Relaxed structures: Te4S5

The amount of Sb in Te4S5 was varied, by putting it in place of one Te atom (site 1 of 4) in cells of 36 and 9 atoms. In each cell the atoms and the lattice relaxed.

Te4S5 (P1), relaxed in r2SCAN+rVV10 (VASP):
9
Lattice="4.1559 0.1847 5.0183 -2.0647 4.0065 5.1397 -2.301 -4.0219 5.0667" pbc="T T T"
Te 1.067 0.105 1.697
S -0.533 0.897 3.372
Te -0.726 -0.942 4.989
S 0.767 -0.108 6.718
S 1.4 -3.065 8.547
Te -0.586 0.983 8.466
S 1.665 3.503 10.065
S -0.679 -0.741 10.185
Te 0.941 0.23 11.878

Te4S5 (P1), relaxed in LDA (CP2K):
9
Lattice="3.9721 0.0786 5.1624 -1.9844 3.6253 5.2261 -2.1157 -3.6712 5.2143" pbc="T T T"
Te 1.075 0.06 1.736
S -0.536 0.959 3.43
Te -0.617 -0.887 5.137
S 0.948 -0.079 6.881
Te -0.529 0.87 8.684
S 1.33 -2.852 8.831
S 1.493 2.976 10.288
S -0.671 -0.904 10.434
Te 0.967 0.067 12.153

Sb substituting for Te (site 1 of 4) in Te4S5 (P1), 6.25% Sb, relaxed in PBEsol (GPAW):
36
Lattice="-3.9902 7.3815 -5.0277 4.1883 7.5917 5.1802 4.1701 -0.0539 -10.2695" pbc="T T T"
Sb 1.281 7.34 -13.619
Te 1.677 4.673 -11.971
S -0.34 8.288 -11.957
Te -0.445 6.486 -10.271
S 3.849 6.677 -10.263
S 3.857 14.209 -10.248
S 1.71 10.237 -10.062
Te 3.219 3.747 -8.502
S 1.05 7.289 -8.518
Te 5.381 7.499 -8.467
Te 3.348 11.241 -8.419
Te 5.762 4.556 -6.797
S 3.774 8.348 -6.815
Te -0.349 8.34 -6.732
S 1.635 4.509 -6.648
S 1.753 11.941 -6.577
S 1.627 3.025 -5.198
Te 3.647 6.511 -5.128
S 1.817 10.471 -5.106
S -0.376 6.577 -5.006
S 5.761 10.468 -4.978
S -1.091 3.632 -3.445
S 5.156 7.363 -3.399
Te 3.136 3.785 -3.343
Te 1.233 7.512 -3.299
S -1.011 10.91 -3.287
Te 3.356 11.295 -3.329
S 1.582 4.599 -1.715
S 1.729 12.159 -1.67
Te 3.75 8.422 -1.645
S -0.37 8.213 -1.458
Te 1.605 10.341 0.013
Te 1.455 2.587 0.07
S 3.675 6.699 0.108
Te 5.325 7.653 1.771
S 3.729 8.379 3.609

Sb substituting for Te (site 1 of 4) in Te4S5 (P1), 6.25% Sb, relaxed in LDA (CP2K):
36
Lattice="-3.9285 7.1983 -5.1152 4.0841 7.332 5.1971 4.0791 -0.0135 -10.3698" pbc="T T T"
Sb 1.247 7.196 -13.773
Te 1.643 4.564 -12.114
Te -0.431 6.349 -10.396
S 3.673 6.515 -10.43
S 3.699 13.807 -10.399
S 1.592 9.894 -10.25
S 1.131 7.142 -8.651
Te 3.143 3.659 -8.613
Te 5.244 7.314 -8.582
Te 3.242 10.912 -8.568
S 3.531 0.967 -7
Te 5.649 4.452 -6.877
S 3.631 8.231 -6.92
Te -0.341 8.104 -6.839
S 1.525 4.409 -6.705
S 1.629 11.621 -6.672
S 1.521 2.933 -5.278
Te 3.581 6.363 -5.209
S 1.677 10.147 -5.227
S -0.426 6.312 -5.103
S 5.589 10.054 -5.084
S -0.936 3.574 -3.504
S 5.158 7.168 -3.474
Te 3.081 3.687 -3.393
Te 1.19 7.297 -3.38
S -0.883 10.667 -3.377
Te 3.256 10.957 -3.411
S 1.501 4.557 -1.761
Te 3.677 8.14 -1.691
S 1.621 11.881 -1.732
S -0.437 8.015 -1.494
Te 1.585 10.048 -0.027
Te 1.469 2.562 0.058
S 3.532 6.375 0.064
Te 5.178 7.372 1.756
S 3.57 8.111 3.66

Sb substituting for Te (site 1 of 4) in Te4S5 (P1), 25% Sb, relaxed in PBEsol (GPAW):
9
Lattice="4.1515 0.0895 5.1438 -2.0545 3.6255 5.1911 -2.1097 -3.5069 5.0917" pbc="T T T"
Sb 1.1 0.059 1.717
S -0.522 0.989 3.292
Te -0.608 -0.948 5.142
S 0.912 -0.049 6.834
Te -0.508 1.046 8.567
S 1.556 -2.674 8.676
S 1.59 2.977 10.239
S -0.516 -0.709 10.367
Te 1.096 0.231 12.017

Sb substituting for Te (site 1 of 4) in Te4S5 (P1), 25% Sb, relaxed in r2SCAN+rVV10 (VASP):
9
Lattice="4.2989 0.0984 5.1284 -2.1193 3.7363 5.1733 -2.2033 -3.649 5.0879" pbc="T T T"
Sb 1.099 0.047 1.709
S -0.502 0.867 3.328
Te -0.625 -1.015 5.171
S 0.868 -0.058 6.824
Te -0.53 1.065 8.532
S 1.639 -2.775 8.642
S 1.668 3.166 10.181
S -0.497 -0.686 10.324
Te 1.084 0.23 11.976

Sb substituting for Te (site 1 of 4) in Te4S5 (P1), 25% Sb, relaxed in LDA (CP2K):
9
Lattice="4.0074 0.0936 5.1337 -2.0115 3.6151 5.2069 -2.0637 -3.4863 5.1005" pbc="T T T"
Sb 1.072 0.072 1.744
S -0.581 1.056 3.285
Te -0.569 -0.943 5.168
S 1.019 -0.021 6.836
Te -0.493 1.008 8.582
S 1.422 -2.61 8.699
S 1.457 3.008 10.238
S -0.609 -0.808 10.341
Te 1.019 0.221 12.006
